Relaxed structures: La2Ir3AgSb4

In La2Ir3AgSb4, one Sb atom in 12 (site 3 of 3) was replaced by Ga, As or Sn. All runs used one cell of 30 atoms, in which the atoms and the lattice relaxed.

La2Ir3AgSb4 (C222), relaxed in r2SCAN:
{"group": "C222", "cell": {"a": 6.561, "b": 6.574, "c": 10.459}, "sites": [["Ag", "2b", 0, 0.5, 0], ["Ir", "2a", 0, 0, 0], ["Ir", "4k", 0.25, 0.25, 0.6156], ["La", "4k", 0.25, 0.25, 0.2499], ["Sb", "2c", 0, 0.5, 0.5], ["Sb", "2d", 0, 0, 0.5], ["Sb", "4k", 0.25, 0.25, 0.8639]]}

La2Ir3AgSb4 (C222), relaxed in PBEsol:
{"group": "C222", "cell": {"a": 6.499, "b": 6.51, "c": 10.408}, "sites": [["Ag", "2b", 0, 0.5, 0], ["Ir", "2a", 0, 0, 0], ["Ir", "4k", 0.25, 0.25, 0.6174], ["La", "4k", 0.25, 0.25, 0.2498], ["Sb", "2c", 0, 0.5, 0.5], ["Sb", "2d", 0, 0, 0.5], ["Sb", "4k", 0.25, 0.25, 0.8645]]}

Ga substituting for Sb (site 3 of 3) in La2Ir3AgSb4 (C222), 1 in 12, relaxed in r2SCAN:
30
Lattice="4.6532 4.658 0 -9.2852 4.6367 0 0 0 10.3374" pbc="T T T"
Ir -4.639 4.644 0.044
Sb 2.33 4.654 1.335
Sb -6.973 4.643 1.389
Sb -2.305 4.645 1.389
La -4.632 2.34 2.576
La 0.004 2.325 2.605
La -4.646 6.947 2.576
Ir -6.964 4.65 3.985
Ir -2.314 4.638 3.985
Ir 2.33 4.654 3.958
Sb -2.325 2.314 5.193
Sb 2.332 2.336 5.193
Sb -4.639 4.644 5.198
Sb 0.013 4.652 5.182
Sb 4.648 4.657 5.182
Sb -2.312 6.973 5.173
Ir 0.004 2.325 6.377
Ir -4.631 6.972 6.386
Ir 0.006 6.973 6.386
La -6.977 4.624 7.778
La -2.301 4.664 7.778
La 2.33 4.654 7.795
Ga 0.004 2.325 8.82
Sb -4.571 2.29 9.001
Sb -4.707 6.998 9.001
Ir 0.01 0.171 10.269
Ag -2.079 2.342 10.293
Ag 2.087 2.309 10.293
Ir -0.003 4.48 10.269
Ag -2.312 6.973 10.323

Ga substituting for Sb (site 3 of 3) in La2Ir3AgSb4 (C222), 1 in 12, relaxed in PBEsol:
30
Lattice="4.6107 4.6134 0 -9.2 4.592 0 0 0 10.285" pbc="T T T"
Ir -4.596 4.599 0.037
Sb 2.309 4.61 1.323
Sb -6.909 4.598 1.377
Sb -2.284 4.6 1.377
La -4.591 2.313 2.56
La 0.004 2.303 2.586
La -4.602 6.885 2.56
Ir -6.9 4.603 3.946
Ir -2.293 4.595 3.946
Ir 2.309 4.61 3.915
Sb -2.303 2.292 5.165
Sb 2.31 2.314 5.165
Sb -4.596 4.599 5.172
Sb 0.013 4.607 5.155
Sb 4.605 4.612 5.155
Sb -2.291 6.906 5.151
Ir 0.004 2.303 6.363
Ir -4.589 6.906 6.377
Ir 0.007 6.906 6.377
La -6.91 4.582 7.739
La -2.283 4.616 7.739
La 2.309 4.61 7.748
Ga 0.004 2.303 8.787
Sb -4.526 2.264 8.964
Sb -4.666 6.935 8.964
Ir 0.011 0.157 10.224
Ag -2.076 2.319 10.239
Ag 2.083 2.287 10.239
Ir -0.004 4.45 10.224
Ag -2.291 6.906 10.268

As substituting for Sb (site 3 of 3) in La2Ir3AgSb4 (C222), 1 in 12, relaxed in r2SCAN:
30
Lattice="4.6333 4.6444 0 -9.2601 4.6378 0 0 0 10.3767" pbc="T T T"
Ir -4.629 4.64 0.051
Sb -6.976 4.629 1.399
Sb 2.318 4.643 1.359
Sb -2.282 4.651 1.399
La 0.001 2.321 2.614
La -4.619 2.352 2.577
La -4.639 6.928 2.577
Ir -6.946 4.644 3.995
Ir -2.312 4.636 3.995
Ir 2.318 4.643 3.973
Sb -2.313 2.315 5.202
Sb 2.315 2.328 5.202
Sb -4.629 4.64 5.217
Sb 0.007 4.641 5.205
Sb 4.628 4.645 5.205
Sb -2.312 6.962 5.197
Ir 0.001 2.321 6.443
Ir -4.628 6.963 6.417
Ir 0.003 6.961 6.417
La -6.956 4.64 7.822
La -2.302 4.64 7.822
La 2.318 4.643 7.825
As 0.001 2.321 8.854
Sb 0.058 6.914 9.025
Sb -4.683 7.011 9.025
Ir -0.005 0.241 10.266
Ag -2.146 2.343 10.346
Ag 2.148 2.3 10.346
Ir 0.007 4.401 10.266
Ag -2.312 6.962 10.366

As substituting for Sb (site 3 of 3) in La2Ir3AgSb4 (C222), 1 in 12, relaxed in PBEsol:
30
Lattice="4.5908 4.5976 0 -9.1756 4.5915 0 0 0 10.325" pbc="T T T"
Ir -4.587 4.594 0.042
Sb 2.296 4.597 1.345
Sb -6.913 4.584 1.386
Sb -2.26 4.603 1.386
La -4.577 2.324 2.563
La 0.001 2.298 2.594
La -4.597 6.863 2.563
Ir 2.296 4.597 3.93
Ir -6.881 4.595 3.956
Ir -2.293 4.592 3.956
Sb -2.292 2.291 5.176
Sb 2.294 2.304 5.176
Sb -4.587 4.594 5.191
Sb 0.007 4.595 5.177
Sb 4.586 4.598 5.177
Sb -2.291 6.892 5.176
Ir 0.001 2.298 6.43
Ir -4.586 6.894 6.41
Ir 0.003 6.891 6.41
La -6.889 4.595 7.781
La -2.284 4.592 7.781
La 2.296 4.597 7.78
As 0.001 2.298 8.819
Sb 0.06 6.837 8.993
Sb -4.642 6.948 8.993
Ir -0.006 0.227 10.224
Ir 0.008 4.369 10.224
Ag -2.128 2.319 10.286
Ag 2.13 2.276 10.286
Ag -2.291 6.892 10.313

Sn substituting for Sb (site 3 of 3) in La2Ir3AgSb4 (C222), 1 in 12, relaxed in r2SCAN:
30
Lattice="4.6496 4.6481 0 -9.3042 4.6531 0 0 0 10.4364" pbc="T T T"
Ir -0.019 4.671 0.022
Ir -4.637 9.28 0.022
Sb -2.335 4.641 1.416
Sb 2.324 4.649 1.411
Sb -6.971 4.662 1.416
La -4.65 2.325 2.62
La -0.001 2.325 2.6
La -4.656 6.978 2.62
Ir -2.325 4.646 4.013
Ir 2.324 4.649 4.014
Ir -6.981 4.657 4.013
Sb 0 0.002 5.22
Sb -2.326 2.324 5.224
Sb 2.325 2.326 5.224
Sb -0.001 4.648 5.22
Sb -4.653 4.651 5.215
Sb -2.328 6.975 5.21
Ir -0.001 2.325 6.42
Ir -4.65 6.976 6.415
Ir -0.006 6.975 6.415
La -6.974 4.646 7.825
La 2.324 4.649 7.818
La -2.331 4.657 7.825
Sb -4.642 2.33 9.014
Sn -0.001 2.325 9.033
Sb -4.664 6.973 9.014
Ag -2.313 2.323 10.428
Ag 2.311 2.327 10.428
Ir -4.653 4.651 10.434
Ag -2.328 6.975 10.435

Sn substituting for Sb (site 3 of 3) in La2Ir3AgSb4 (C222), 1 in 12, relaxed in PBEsol:
30
Lattice="4.6065 4.6042 0 -9.2158 4.6069 0 0 0 10.3886" pbc="T T T"
Ir -0.018 4.645 0.024
Ag -2.305 6.908 0
Ir -4.593 9.171 0.024
Sb -6.901 4.618 1.404
Sb -2.316 4.594 1.404
Sb 2.303 4.605 1.401
La 0 2.303 2.583
La -4.61 6.913 2.604
La -0.001 6.903 2.604
Ir -6.916 4.612 3.975
Ir -2.3 4.6 3.975
Ir 2.303 4.605 3.977
Sb -0.001 0.004 5.197
Sb -2.302 2.301 5.201
Sb 2.301 2.304 5.201
Sb -4.608 4.606 5.186
Sb 0 4.601 5.197
Sb -2.305 6.908 5.185
Ir 0 2.303 6.418
Ir -4.605 6.908 6.401
Ir -0.005 6.908 6.401
La -6.911 4.603 7.79
La -2.306 4.609 7.79
La 2.303 4.605 7.787
Sb -4.605 2.313 8.972
Sn 0 2.303 9.011
Sb -4.611 6.899 8.972
Ag -2.307 2.298 10.383
Ag 2.306 2.307 10.383
Ir -4.608 4.606 10.381
